Pt2Pb7Sn (Cm)

The starting structure is that of PtPb4 (P4/nbm), with 1/8 of the Pb replaced by Sn in one ordered arrangement.

Method
The geometry is from PBEsol (VASP, 450 eV cutoff) under symmetry constraints. Values from the machine-learned potential PET-OMAD-S follow a separate relaxation.

Computing times, on virtual CPUs of a shared server
Method | k-points | One run
PBEsol (VASP) | 5×5×5 | 3.8 min on 2 CPUs
PET-OMAD-S | n/a | under 1 s on 1 CPU
One run is the wall time to compute the 10-atom cell from scratch, at fixed geometry with those k-points, plus any analysis of its bands, orbitals and charges, which differs between methods.

The density of states is a broadened average over interpolated bands, and can be 20% or more from the value at the Fermi level itself. The k-mesh alone can make changes of about 3% in the density of states, so its trend here is hardly resolved. A review of the runs doubts the density of states from PBEsol (VASP), as the k-mesh, or the interpolation on it, may be too coarse.

Structure
The crystal is monoclinic (Cm). Its primitive cell in JSON:
{"lattice_angstrom": [[-6.646, 0.0003, 0.0011], [-0.0128, 6.6459, 0.0011], [-0.0716, 0.0715, -5.9771]], "species": ["Sn", "Pt", "Pt", "Pb", "Pb", "Pb", "Pb", "Pb", "Pb", "Pb"], "fractional": [[0.175, 0.175, 0.7639], [0.0066, 0.4908, 0.9921], [0.4908, 0.0066, 0.9921], [0.1687, 0.8191, 0.2527], [0.3221, 0.3221, 0.2698], [0.6758, 0.3324, 0.7421], [0.3324, 0.6758, 0.7421], [0.8354, 0.8354, 0.7446], [0.8191, 0.1687, 0.2527], [0.6741, 0.6741, 0.2477]]}

Stability
At 0 K, PET-OMAD-S finds no imaginary vibration in a supercell of 80 atoms.

Properties
Method | Formation energy (eV/atom) | Volume per atom (Å³) | Bulk modulus (GPa) | Density of states at E_F (states/eV per atom)
PBEsol | −0.150 | 26.40 | n/a | 0.53
PET-OMAD-S | −0.144 | 26.45 | 47 | n/a

It has no band gap in PBEsol, and the states at the Fermi level are mainly Pb p and Pt d.